Relaxed structures: VTe

In VTe, every V atom was replaced by Ti, Fe or Nb. Each began in the structure of VTe, and the atoms and the lattice relaxed within its symmetry.

VTe (Cmcm), spin-polarized, relaxed in AM05 (SIESTA):
{"group": "Cmcm", "cell": {"a": 4.219, "b": 7.214, "c": 5.57}, "sites": [["Te", "4c", 0, 0.335, 0.75], ["V", "4a", 0, 0, 0]]}

TiTe (Cmcm), unstable to distortion according to a learned potential, relaxed in PBEsol (VASP):
{"group": "Cmcm", "cell": {"a": 3.609, "b": 6.255, "c": 7.228}, "sites": [["Te", "4c", 0, 0.3332, 0.25], ["Ti", "4a", 0, 0, 0]]}

TiTe (Cmcm), unstable to distortion according to a learned potential, relaxed in AM05 (SIESTA):
{"group": "Cmcm", "cell": {"a": 3.643, "b": 6.307, "c": 7.261}, "sites": [["Te", "4c", 0, 0.3334, 0.75], ["Ti", "4a", 0, 0, 0]]}

FeTe (Cmcm), spin-polarized, relaxed in PBEsol (VASP):
{"group": "Cmcm", "cell": {"a": 3.826, "b": 6.649, "c": 5.259}, "sites": [["Fe", "4a", 0, 0, 0], ["Te", "4c", 0, 0.3329, 0.25]]}

NbTe (P63/mmc), unstable to distortion according to a learned potential, relaxed in PBEsol (VASP):
{"group": "P6_3/mmc", "cell": {"a": 4.466, "c": 5.27}, "sites": [["Nb", "2a", 0, 0, 0], ["Te", "2c", "1/3", "2/3", 0.25]]}

NbTe (P63/mmc), unstable to distortion according to a learned potential, relaxed in AM05 (SIESTA):
{"group": "P6_3/mmc", "cell": {"a": 4.493, "c": 5.287}, "sites": [["Nb", "2a", 0, 0, 0], ["Te", "2c", "1/3", "2/3", 0.25]]}

FeTe (Cmcm), held on the lattice of VTe, spin-polarized, relaxed in PBEsol (VASP):
{"group": "Cmcm", "cell": {"a": 4.197, "b": 7.207, "c": 5.464}, "sites": [["Fe", "4a", 0, 0, 0], ["Te", "4c", 0, 0.3348, 0.75]]}

FeTe (Cmcm), held on the lattice of VTe, spin-polarized, relaxed in AM05 (SIESTA):
{"group": "Cmcm", "cell": {"a": 4.219, "b": 7.221, "c": 5.564}, "sites": [["Fe", "4a", 0, 0, 0], ["Te", "4c", 0, 0.3346, 0.75]]}
